Relaxed structures: Ir7Rh

In Ir7Rh, one Ir atom in 28 (next to 10 Ir and 2 Rh) was replaced by Pt or Au. All runs used one cell of 32 atoms, in which the atoms and the lattice relaxed.

Ir7Rh (Fm-3m), relaxed in HSE06:
{"group": "Fm-3m", "cell": {"a": 7.637}, "sites": [["Ir", "4b", 0, 0, 0.5], ["Ir", "24d", 0, 0.25, 0.25], ["Rh", "4a", 0, 0, 0]]}

Pt substituting for Ir (next to 10 Ir and 2 Rh) in Ir7Rh (Fm-3m), 1 in 28, relaxed in r2SCAN:
{"group": "Cmmm", "cell": {"a": 10.864, "b": 10.864, "c": 7.685}, "sites": [["Ir", "2a", 0, 0, 0], ["Ir", "2c", 0, 0.5, 0.5], ["Ir", "2d", 0, 0, 0.5], ["Ir", "4e", 0.25, 0.25, 0], ["Ir", "4f", 0.25, 0.25, 0.5], ["Ir", "4g", 0.2482, 0, 0], ["Ir", "4j", 0, 0.2499, 0.5], ["Ir", "16r", 0.1249, 0.125, 0.25], ["Ir", "16r", 0.126, 0.3742, 0.252], ["Pt", "2b", 0, 0.5, 0], ["Rh", "4h", 0.2495, 0, 0.5], ["Rh", "4i", 0, 0.2479, 0]]}

Pt substituting for Ir (next to 10 Ir and 2 Rh) in Ir7Rh (Fm-3m), 1 in 28, relaxed in PBEsol:
{"group": "Cmmm", "cell": {"a": 10.822, "b": 10.823, "c": 7.655}, "sites": [["Ir", "2b", 0, 0.5, 0], ["Ir", "2c", 0, 0.5, 0.5], ["Ir", "2d", 0, 0, 0.5], ["Ir", "4e", 0.25, 0.25, 0], ["Ir", "4f", 0.25, 0.25, 0.5], ["Ir", "4h", 0.2499, 0.5, 0.5], ["Ir", "4i", 0, 0.2518, 0], ["Ir", "16r", 0.125, 0.3751, 0.25], ["Ir", "16r", 0.1257, 0.126, 0.2519], ["Pt", "2a", 0, 0, 0], ["Rh", "4g", 0.248, 0.5, 0], ["Rh", "4j", 0, 0.2504, 0.5]]}

Pt substituting for Ir (next to 10 Ir and 2 Rh) in Ir7Rh (Fm-3m), 1 in 28, relaxed in HSE06:
{"group": "Cmmm", "cell": {"a": 10.806, "b": 10.81, "c": 7.643}, "sites": [["Ir", "2a", 0, 0, 0], ["Ir", "2c", 0, 0.5, 0.5], ["Ir", "2d", 0, 0, 0.5], ["Ir", "4e", 0.25, 0.25, 0], ["Ir", "4f", 0.25, 0.25, 0.5], ["Ir", "4g", 0.2479, 0, 0], ["Ir", "4j", 0, 0.25, 0.5], ["Ir", "16r", 0.1249, 0.125, 0.25], ["Ir", "16r", 0.1259, 0.3743, 0.2519], ["Pt", "2b", 0, 0.5, 0], ["Rh", "4h", 0.2495, 0, 0.5], ["Rh", "4i", 0, 0.2475, 0]]}

Au substituting for Ir (next to 10 Ir and 2 Rh) in Ir7Rh (Fm-3m), 1 in 28, relaxed in r2SCAN:
{"group": "Cmmm", "cell": {"a": 10.873, "b": 10.883, "c": 7.696}, "sites": [["Au", "2a", 0, 0, 0], ["Ir", "2b", 0, 0.5, 0], ["Ir", "2c", 0, 0.5, 0.5], ["Ir", "2d", 0, 0, 0.5], ["Ir", "4e", 0.25, 0.25, 0], ["Ir", "4f", 0.25, 0.25, 0.5], ["Ir", "4h", 0.25, 0.5, 0.5], ["Ir", "4i", 0, 0.2543, 0], ["Ir", "16r", 0.125, 0.3753, 0.25], ["Ir", "16r", 0.1266, 0.1273, 0.2543], ["Rh", "4g", 0.2463, 0.5, 0], ["Rh", "4j", 0, 0.251, 0.5]]}

Au substituting for Ir (next to 10 Ir and 2 Rh) in Ir7Rh (Fm-3m), 1 in 28, relaxed in PBEsol:
{"group": "Cmmm", "cell": {"a": 10.83, "b": 10.84, "c": 7.666}, "sites": [["Au", "2a", 0, 0, 0], ["Ir", "2b", 0, 0.5, 0], ["Ir", "2c", 0, 0.5, 0.5], ["Ir", "2d", 0, 0, 0.5], ["Ir", "4e", 0.25, 0.25, 0], ["Ir", "4f", 0.25, 0.25, 0.5], ["Ir", "4h", 0.2499, 0.5, 0.5], ["Ir", "4i", 0, 0.254, 0], ["Ir", "16r", 0.125, 0.3753, 0.25], ["Ir", "16r", 0.1265, 0.1272, 0.2541], ["Rh", "4g", 0.2465, 0.5, 0], ["Rh", "4j", 0, 0.2509, 0.5]]}

Au substituting for Ir (next to 10 Ir and 2 Rh) in Ir7Rh (Fm-3m), 1 in 28, relaxed in r2SCAN+SOC:
{"group": "Cmmm", "cell": {"a": 10.878, "b": 10.89, "c": 7.699}, "sites": [["Au", "2a", 0, 0, 0], ["Ir", "2b", 0, 0.5, 0], ["Ir", "2c", 0, 0.5, 0.5], ["Ir", "2d", 0, 0, 0.5], ["Ir", "4e", 0.25, 0.25, 0], ["Ir", "4f", 0.25, 0.25, 0.5], ["Ir", "4h", 0.25, 0, 0.5], ["Ir", "4i", 0, 0.2543, 0], ["Ir", "16r", 0.125, 0.3753, 0.25], ["Ir", "16r", 0.1265, 0.1273, 0.2542], ["Rh", "4g", 0.2464, 0.5, 0], ["Rh", "4j", 0, 0.2509, 0.5]]}

Au substituting for Ir (next to 10 Ir and 2 Rh) in Ir7Rh (Fm-3m), 1 in 28, relaxed in HSE06:
{"group": "Cmmm", "cell": {"a": 10.819, "b": 10.826, "c": 7.654}, "sites": [["Au", "2a", 0, 0, 0], ["Ir", "2b", 0, 0.5, 0], ["Ir", "2c", 0, 0.5, 0.5], ["Ir", "2d", 0, 0, 0.5], ["Ir", "4e", 0.25, 0.25, 0], ["Ir", "4f", 0.25, 0.25, 0.5], ["Ir", "4h", 0.25, 0, 0.5], ["Ir", "4i", 0, 0.2547, 0], ["Ir", "16r", 0.125, 0.3752, 0.2499], ["Ir", "16r", 0.1266, 0.1274, 0.2544], ["Rh", "4g", 0.2462, 0.5, 0], ["Rh", "4j", 0, 0.2509, 0.5]]}
